CuH4WNTe4 (I-4)

This crystal was derived from AgH4WNS4 (I-4) by replacing S by Te, then replacing Ag by Cu.

How was it computed?
The geometry is from HSE06+D3 (VASP, 520 eV cutoff) under symmetry constraints. Values from r2SCAN+D3(BJ) (VASP), the machine-learned potential MACE-MPA-0+D3(BJ) and SCAN+rVV10 (VASP) follow a separate relaxation.

Computing times, on virtual CPUs of a shared AMD EPYC server
Method | k-points | One run
HSE06+D3 (VASP) | 3×3×3 | 5 min on 12 CPUs
r2SCAN+D3(BJ) (VASP) | 5×5×5 | 4.9 min on 4 CPUs
SCAN+rVV10 (VASP) | 5×5×5 | 4.8 min on 16 CPUs
TPSSh (VASP) | 3×3×3 | 3.5 min on 8 CPUs
MACE-MPA-0+D3(BJ) | n/a | under 1 s on 1 CPU
One run is the wall time to compute the 11-atom cell from scratch, at fixed geometry with those k-points, plus any analysis of its bands, orbitals and charges, which differs between methods. Semilocal runs correct the energies, forces and stresses of HSE06+D3 (VASP) for a coarse k-mesh, and a single run's time leaves them out.

Spin-orbit coupling is left out of the properties listed below, though the crystal holds Te and W. HSE06+D3 (VASP): In tests on layered crystals, this functional mostly had a layer's own lattice within 1%, but put the layers 2 to 3% too far apart. SCAN+rVV10 is the meta-GGA SCAN with nonlocal correlation for dispersion forces. SCAN+rVV10 typically makes a semiconductor's gap 0.8 eV too narrow. The HSE06+D3 k-mesh is coarse, which can put its gap about 0.05 eV off.

Where are the atoms?
The crystal is tetragonal, I-4 (No. 82), with a = 8.880 Å, c = 5.775 Å. Its sites are H 8g (0.494, 0.095, 0.148); N 2d (1/2, 0, 1/4); Te 8g (0.290, 0.388, 0.241); Cu 2a (0, 0, 0); W 2b (0, 0, 1/2).

What does the calculation predict?
Band gap (eV): HSE06+D3 gives 1.16, r2SCAN+D3(BJ) gives 0.80, SCAN+rVV10 gives 0.77
Formation energy (eV/atom): r2SCAN+D3(BJ) gives −0.148, MACE-MPA-0+D3(BJ) gives −0.151, SCAN+rVV10 gives −0.106
Volume per atom (Å³): HSE06+D3 gives 20.70, r2SCAN+D3(BJ) gives 20.63, MACE-MPA-0+D3(BJ) gives 19.12, SCAN+rVV10 gives 20.51
Bulk modulus (GPa): MACE-MPA-0+D3(BJ) gives 30
Harmonic-mean hole mass (m_e): r2SCAN+D3(BJ) gives 0.95
Shear modulus (GPa): MACE-MPA-0+D3(BJ) gives 10

In HSE06+D3 the gap is indirect. Local-orbital LDA in the program SIESTA disagrees on the harmonic-mean hole mass, giving 0.66 m_e.

What is known of its stability?
At 0 K, rev-vdW-DF2 in the program VASP finds no imaginary vibration at the zone centre.